Computed properties of Sn2Ge3Si3 (Pm)

The starting structure is that of Si (Fd-3m), with 1/4 of the Si replaced by Sn and 3/8 of the Si replaced by Ge in one ordered arrangement.

Method
VASP relaxed the cell in PBE, with PBE PAW potentials (Si, Ge_d, Sn_d), a 520 eV cutoff, Gaussian smearing of 0.1 eV. That geometry also served for the hybrid HSE06 (VASP). A copy was also relaxed with the machine-learned potential SevenNet-0.

Computing times, on virtual CPUs of a shared server
Method | k-points | One run
PBE (VASP) | 6×9×4 | 3.6 min on 2 CPUs
HSE06 (VASP) | 3×5×3 | 9.2 min on 4 CPUs
SevenNet-0 | n/a | under 1 s on 1 CPU
One run is the wall time to compute the 8-atom cell from scratch, at fixed geometry with those k-points, plus any analysis of its bands, orbitals and charges, which differs between methods.

The HSE06 k-mesh misses a band edge, which was reached by a step of 0.41 eV along the PBE bands.

Structure
The crystal is monoclinic (Pm). Its primitive cell in POSCAR format:
Sn2Ge3Si3
1.0
5.8726 0 -0.0098
0 4.139 0
-0.0138 0 8.2846
Si Ge Sn
3 3 2
Direct
0.9924 0.5 0.7406
0.4927 0 0.5127
0.0262 0.5 0.2587
0.2147 0.5 0.9934
0.7611 0 0.733
0.26 0.5 0.5082
0.4912 0 0.9872
0.7615 0 0.2661

Properties
Property | Method and value
Band gap (eV) | PBE gives 0.00, HSE06 gives 0.45
Formation energy (eV/atom) | PBE gives 0.097, SevenNet-0 gives 0.067
Volume per atom (Å³) | PBE gives 25.17, SevenNet-0 gives 24.93
Bulk modulus (GPa) | SevenNet-0 gives 56

It has no band gap in PBE.

Stability
At 0 K, SevenNet-0 finds no imaginary vibration in a supercell of 32 atoms. In PBE it is unstable against its elements.